Trigonal LiPd4AuAl2 from first principles

LiPd4AuAl2 was derived from LiPd4AgAl2 (R-3m; itself made from Pd2AgCd by substitution) by replacing Ag by Au.

Method
Structure relaxed by PBEsol in the program Quantum ESPRESSO. Relaxed separately: the machine-learned potential PET-OMat-S.

Computing times, on virtual CPUs of a shared server
Method | k-points | One run
PBEsol (Quantum ESPRESSO) | 9×9×9 | 1.7 min on 8 CPUs
PET-OMat-S | n/a | under 1 s on 1 CPU
One run is the wall time to compute the 8-atom cell from scratch, at fixed geometry with those k-points, plus any analysis of its bands, orbitals and charges, which differs between methods.

The density of states is a broadened average over interpolated bands, and can be 20% or more from the value at the Fermi level itself.

Structure
The crystal is trigonal (R-3m). Its primitive cell in POSCAR format:
LiPd4AuAl2
1.0
2.1374 -3.702 0
-2.1374 -3.702 0
0 2.468 -7.1447
Li Al Pd Au
1 2 4 1
Direct
0.5 0.5 0.5
0.7502 0.7502 0.2506
0.2498 0.2498 0.7494
0.3851 0.3851 0.1552
0.6149 0.6149 0.8448
0.8712 0.8712 0.6136
0.1288 0.1288 0.3864
0 0 0

Stability
At 0 K, PET-OMat-S finds almost no stiffness against one strain.

Properties
Method | Formation energy (eV/atom) | Volume per atom (Å³) | Density of states at E_F (states/eV per atom)
PBEsol | −0.681 | 14.13 | 0.38
PET-OMat-S | −0.687 | 14.74 | n/a

It has no band gap in PBEsol.